Relaxed structures: MgGe2O5

In MgGe2O5, one O atom in 20 (site 2 of 10) was replaced by N or P. All runs used one cell of 32 atoms, in which the atoms and the lattice relaxed.

N substituting for O (site 2 of 10) in MgGe2O5 (Pc), 1 in 20, spin-polarized, relaxed in PBE (VASP):
32
Lattice="-6.1742 -0.0318 0.0498 0.0648 -0.0376 -7.9388 -0.0431 -8.2759 -0.0397" pbc="T T T"
O -4.844 -6.19 -7.857
Ge -6.071 -2.304 -7.781
O -3.148 -3.857 -6.908
O -4.729 -1.299 -6.871
Mg -1.529 -4.915 -6.85
O -6.019 -3.914 -6.781
O -1.348 -1.571 -6.758
Ge -4.504 -4.887 -6.685
O -3.034 -8.271 -5.128
O -1.681 -5.772 -5.132
O -4.513 -5.72 -5.083
Ge -4.565 -0.933 -5.147
Ge -1.436 -0.938 -5.066
O -6.141 -8.244 -4.872
O -4.386 -2.312 -4.202
Mg -0.026 -6.252 -4.028
Ge -2.996 -6.083 -3.947
O -1.34 -2.114 -3.783
O -1.693 -7.137 -3.042
N -3.016 -4.468 -2.917
O -0.08 -4.534 -2.924
O -4.494 -6.854 -2.841
Ge -1.456 -3.517 -2.661
Mg -4.736 -3.404 -2.728
Ge -1.625 -7.374 -1.286
O -0.049 -8.265 -1.091
Ge -4.639 -7.385 -1.137
O -1.464 -2.698 -1.036
O -4.846 -2.548 -1.03
O -3.085 -0.098 -0.841
O -1.832 -5.887 -0.499
Mg -3.157 -2.056 0.014

P substituting for O (site 2 of 10) in MgGe2O5 (Pc), 1 in 20, spin-polarized, relaxed in PBE (VASP):
32
Lattice="-6.2333 -0.1204 0.1078 0.1403 -0.0795 -7.934 -0.1635 -8.3318 -0.084" pbc="T T T"
Mg -3.092 -2.249 -7.889
O -4.999 -6.471 -7.793
Ge -6.108 -2.363 -7.723
Mg -1.474 -5.04 -7.013
O -3.173 -4.094 -7.018
Ge -4.556 -5.088 -6.765
O -6.037 -4.073 -6.823
O -4.659 -1.497 -6.753
O -1.307 -1.682 -6.637
O -1.568 -5.87 -5.252
O -3.039 -8.248 -5.206
O -4.531 -5.905 -5.143
Ge -4.449 -0.918 -5.102
Ge -1.295 -0.898 -5.011
O -6.176 -8.346 -4.937
Ge -2.916 -6.288 -4.191
O -4.012 -2.163 -4.018
Mg -6.219 -6.356 -3.919
O -0.981 -2.051 -3.686
O -1.727 -7.411 -3.137
O -0.179 -4.452 -3.01
Mg -5.272 -2.964 -2.865
O -4.84 -7.189 -2.734
Ge -1.627 -3.511 -2.652
P -3.463 -4.837 -2.45
Ge -1.844 -7.573 -1.363
Ge -4.925 -7.657 -1.071
O -1.511 -2.69 -0.99
O -4.968 -2.506 -1.018
O -0.14 -0.109 -0.815
O -1.956 -6.016 -0.656
O -3.154 -0.193 -0.747
